Tetragonal PdNi4 from first principles

The starting structure is that of Ni (Fm-3m), with 1/5 of the Ni replaced by Pd in one ordered arrangement.

Method
The DFT code relaxed the cell in PBEsol, with the DFT code's soft PAW datasets, plane waves to 420 eV, Gaussian smearing of 0.1 eV. That geometry also served for the hybrid HSE06. A copy was also relaxed with the machine-learned potential PET-OMat-S.

Computing times, on virtual CPUs of a shared AMD EPYC server
Method | k-points | One run
PBEsol | 13×13×13 | 68 s on 1 CPU
r2SCAN | 13×13×13 | 70 s on 1 CPU
HSE06 | 12×12×12 | 59 s on 16 CPUs
HISS | 12×12×12 | 44 s on 16 CPUs
PET-OMat-S | n/a | under 1 s on 1 CPU
One run is the wall time to compute the 5-atom cell from scratch, at fixed geometry with those k-points, plus any analysis of its bands, orbitals and charges, which differs between methods.

HSE06 tends to make a metal's bands too wide and its moments too large, so a GGA is often nearer to measurement. The density of states is a broadened average over interpolated bands, and can be 20% or more from the value at the Fermi level itself. Bulk PdNi4 was computed with parallel spins. At its relaxed geometry under PBEsol, the lower of two antiparallel starts ends within 15 meV per magnetic atom, so the true order is left open.

Structure
The crystal is tetragonal (I4/mmm). Its primitive cell in extended XYZ format, in Å:
5
Lattice="0 -2.5564 0 -2.5564 0 0 1.2782 -1.2782 -8.6559" pbc="T T T"
Ni 0 -2.556 -6.775
Ni -1.278 -1.278 -1.881
Ni 0 -2.556 -3.508
Ni -1.278 -1.278 -5.148
Pd 0 0 0

Stability
At 0 K, PBEsol finds no imaginary vibration at the zone centre. In PBEsol it is unstable against its elements.

Properties
Property | Method and value
Formation energy (eV/atom) | PBEsol gives 0.043, PET-OMat-S gives 0.031
Spin moment per atom (μB) | PBEsol gives 0.58, HSE06 gives 0.78
Volume per atom (Å³) | PBEsol gives 11.31, PET-OMat-S gives 11.76
Bulk modulus (GPa) | PBEsol gives 221, PET-OMat-S gives 193
Density of states at E_F (states/eV per atom) | PBEsol gives 1.65, HSE06 gives 0.38
Shear modulus (GPa) | PBEsol gives 94, PET-OMat-S gives 80

It has no band gap in PBEsol, and the states at the Fermi level are mainly Ni d. It has none in HSE06 or HISS either.